Relaxed structures: Pd3AuZn4

In Pd3AuZn4, one Au atom in 4 was replaced by Cu or Hg. All runs used one cell of 32 atoms, in which the atoms and the lattice relaxed.

Pd3AuZn4 (P4/mmm), relaxed in PBEsol:
{"group": "P4/mmm", "cell": {"a": 2.884, "c": 13.59}, "sites": [["Au", "1b", 0, 0, 0.5], ["Pd", "1a", 0, 0, 0], ["Pd", "2g", 0, 0, 0.2431], ["Zn", "2h", 0.5, 0.5, 0.1217], ["Zn", "2h", 0.5, 0.5, 0.3648]]}

Cu substituting for Au in Pd3AuZn4 (P4/mmm), 1 in 4, relaxed in r2SCAN:
{"group": "I4/mmm", "cell": {"a": 5.838, "c": 26.625}, "sites": [["Au", "2b", 0, 0, 0.5], ["Au", "4c", 0, 0.5, 0], ["Cu", "2a", 0, 0, 0], ["Pd", "4d", 0, 0.5, 0.25], ["Pd", "4e", 0, 0, 0.1287], ["Pd", "4e", 0, 0, 0.2486], ["Pd", "4e", 0, 0, 0.3751], ["Pd", "8g", 0, 0.5, 0.1274], ["Zn", "16m", 0.2427, 0.2427, 0.0654], ["Zn", "16m", 0.2466, 0.2466, 0.3117]]}

Cu substituting for Au in Pd3AuZn4 (P4/mmm), 1 in 4, relaxed in PBEsol:
{"group": "I4/mmm", "cell": {"a": 5.736, "c": 27.141}, "sites": [["Au", "2b", 0, 0, 0.5], ["Au", "4c", 0, 0.5, 0], ["Cu", "2a", 0, 0, 0], ["Pd", "4d", 0, 0.5, 0.25], ["Pd", "4e", 0, 0, 0.1287], ["Pd", "4e", 0, 0, 0.2486], ["Pd", "4e", 0, 0, 0.3746], ["Pd", "8g", 0, 0.5, 0.1273], ["Zn", "16m", 0.2437, 0.2437, 0.0658], ["Zn", "16m", 0.2467, 0.2467, 0.3115]]}

Hg substituting for Au in Pd3AuZn4 (P4/mmm), 1 in 4, relaxed in r2SCAN:
{"group": "I4/mmm", "cell": {"a": 5.875, "c": 26.892}, "sites": [["Au", "2b", 0, 0, 0.5], ["Au", "4c", 0, 0.5, 0], ["Hg", "2a", 0, 0, 0], ["Pd", "4d", 0, 0.5, 0.25], ["Pd", "4e", 0, 0, 0.1265], ["Pd", "4e", 0, 0, 0.2519], ["Pd", "4e", 0, 0, 0.3675], ["Pd", "8g", 0, 0.5, 0.1294], ["Zn", "16m", 0.2423, 0.2423, 0.4305], ["Zn", "16m", 0.2449, 0.2449, 0.1895]]}

Hg substituting for Au in Pd3AuZn4 (P4/mmm), 1 in 4, relaxed in PBEsol:
{"group": "I4/mmm", "cell": {"a": 5.806, "c": 27.057}, "sites": [["Au", "2b", 0, 0, 0.5], ["Au", "4c", 0, 0.5, 0], ["Hg", "2a", 0, 0, 0], ["Pd", "4d", 0, 0.5, 0.25], ["Pd", "4e", 0, 0, 0.1262], ["Pd", "4e", 0, 0, 0.2523], ["Pd", "4e", 0, 0, 0.3675], ["Pd", "8g", 0, 0.5, 0.1293], ["Zn", "16m", 0.2424, 0.2424, 0.4309], ["Zn", "16m", 0.2444, 0.2444, 0.1895]]}
